In2Hf3N4 (P-3m1)

In2Hf3N4 was modelled from Sc2Hf3N4 (P-3m1) by replacing Sc by In.

Method
Our DFT code relaxed the cell in r2SCAN, with our DFT code's soft PAW datasets, plane waves to 500 eV, Gaussian smearing of 0.1 eV. A copy was also relaxed with the hybrid HSE06 (our DFT code), PBEsol (our DFT code) and the machine-learned potential PET-OMat-S.

Computing times, on virtual CPUs of a shared AMD EPYC server
Method | k-points | One run
r2SCAN (our DFT code) | 11×11×2 | 35 s on 1 CPU
r2SCAN (VASP) | 11×11×2 | not given
PBEsol (our DFT code) | 11×11×2 | 18 s on 1 CPU
r2SCAN+SOC (our DFT code) | 11×11×2 | 1.9 min on 1 CPU
HSEsol (our DFT code) | 10×10×2 | 1.7 min on 4 CPUs
HSE06 (our DFT code) | 10×10×2 | 46 s on 4 CPUs
PET-OMat-S | n/a | under 1 s on 1 CPU
One run is the wall time to compute the 9-atom cell from scratch, at fixed geometry with those k-points, plus any analysis of its bands, orbitals and charges, which differs between methods.

A machine-learned potential finds that this structure, once disturbed, distorts and gains at least 219 meV per atom. HSE06 tends to make a metal's bands too wide and its moments too large, so a GGA is often nearer to measurement. The density of states is a broadened average over interpolated bands, and can be 20% or more from the value at the Fermi level itself.

Properties
Property | Method and value
Formation energy (eV/atom) | r2SCAN gives −0.686, HSE06 gives −0.543, PBEsol gives −0.609, PET-OMat-S gives −0.543
Volume per atom (Å³) | r2SCAN gives 13.52, HSE06 gives 13.48, PBEsol gives 13.36, PET-OMat-S gives 13.85
Bulk modulus (GPa) | PET-OMat-S gives 135
Density of states at E_F (states/eV per atom) | r2SCAN gives 0.19, HSE06 gives 0.15, PBEsol gives 0.23

It has no band gap in r2SCAN, and the states at the Fermi level are mainly Hf d. It has none in HSEsol or HSE06 either. In VASP, r2SCAN gives a formation energy of −0.742 eV/atom.

Stability
At 0 K, PET-OMat-S finds no imaginary vibration at the zone centre.

Structure
The crystal is trigonal (P-3m1). Its primitive cell in fractional coordinates:
a, b, c = 3.241, 3.241, 13.377 Å; α, β, γ = 90°, 90°, 120°
N 0 0 0.3018
N 0 0 0.6982
N 0.3333 0.6667 0.9065
N 0.6667 0.3333 0.0935
In 0.3333 0.6667 0.2078
In 0.6667 0.3333 0.7922
Hf 0 0 0
Hf 0.3333 0.6667 0.5894
Hf 0.6667 0.3333 0.4106